Relaxed structures: Sn2GeSiO8

In Sn2GeSiO8, every Ge atom was replaced by Hf or W. Each began in the structure of Sn2GeSiO8, and the atoms and the lattice relaxed within its symmetry.

Sn2GeSiO8 (R3m), unstable to distortion according to a learned potential, relaxed in r2SCAN (VASP):
{"group": "R3m", "cell": {"a": 5.826, "c": 28.628}, "sites": [["Ge", "3a", 0, 0, 0.6259], ["O", "3a", 0, 0, 0.1806], ["O", "3a", 0, 0, 0.686], ["O", "9b", 0.1744, 0.3488, 0.2716], ["O", "9b", 0.1814, 0.3628, 0.7728], ["Si", "3a", 0, 0, 0.1243], ["Sn", "3a", 0, 0, 0.2471], ["Sn", "3a", 0, 0, 0.7526]]}

Sn2GeSiO8 (R3m), unstable to distortion according to a learned potential, relaxed in PBEsol (GPAW):
{"group": "R3m", "cell": {"a": 5.846, "c": 28.746}, "sites": [["Ge", "3a", 0, 0, 0.626], ["O", "3a", 0, 0, 0.1808], ["O", "3a", 0, 0, 0.6865], ["O", "9b", 0.1732, 0.3464, 0.2715], ["O", "9b", 0.1805, 0.3611, 0.7727], ["Si", "3a", 0, 0, 0.1243], ["Sn", "3a", 0, 0, 0.247], ["Sn", "3a", 0, 0, 0.7527]]}

Sn2HfSiO8 (R3m), unstable to distortion according to a learned potential, relaxed in PBEsol (GPAW):
{"group": "R3m", "cell": {"a": 5.948, "c": 30.222}, "sites": [["Hf", "3a", 0, 0, 0.3714], ["O", "3a", 0, 0, 0.3066], ["O", "3a", 0, 0, 0.8215], ["O", "9b", 0.0005, 0.5003, 0.0654], ["O", "9b", 0.0294, 0.5147, 0.559], ["Si", "3a", 0, 0, 0.8755], ["Sn", "3a", 0, 0, 0.2433], ["Sn", "3a", 0, 0, 0.7586]]}

Sn2WSiO8 (R3m), unstable to distortion according to a learned potential, relaxed in PBEsol (GPAW):
{"group": "R3m", "cell": {"a": 5.85, "c": 32.281}, "sites": [["O", "3a", 0, 0, 0.1689], ["O", "3a", 0, 0, 0.692], ["O", "9b", 0.1719, 0.3438, 0.2824], ["O", "9b", 0.1832, 0.3663, 0.7659], ["Si", "3a", 0, 0, 0.1191], ["Sn", "3a", 0, 0, 0.2359], ["Sn", "3a", 0, 0, 0.7533], ["W", "3a", 0, 0, 0.6356]]}

Sn2HfSiO8 (R3m), held on the lattice of Sn2GeSiO8, relaxed in r2SCAN (VASP):
{"group": "R3m", "cell": {"a": 5.827, "c": 28.626}, "sites": [["Hf", "3a", 0, 0, 0.6296], ["O", "3a", 0, 0, 0.1778], ["O", "3a", 0, 0, 0.6951], ["O", "9b", 0.1684, 0.3368, 0.2679], ["O", "9b", 0.1834, 0.3668, 0.7727], ["Si", "3a", 0, 0, 0.123], ["Sn", "3a", 0, 0, 0.2424], ["Sn", "3a", 0, 0, 0.7602]]}

Sn2HfSiO8 (R3m), held on the lattice of Sn2GeSiO8, relaxed in PBEsol (GPAW):
{"group": "R3m", "cell": {"a": 5.846, "c": 28.746}, "sites": [["Hf", "3a", 0, 0, 0.3702], ["O", "3a", 0, 0, 0.3046], ["O", "3a", 0, 0, 0.8217], ["O", "9b", 0.0024, 0.5012, 0.0655], ["O", "9b", 0.0321, 0.516, 0.5609], ["Si", "3a", 0, 0, 0.8768], ["Sn", "3a", 0, 0, 0.2398], ["Sn", "3a", 0, 0, 0.7574]]}
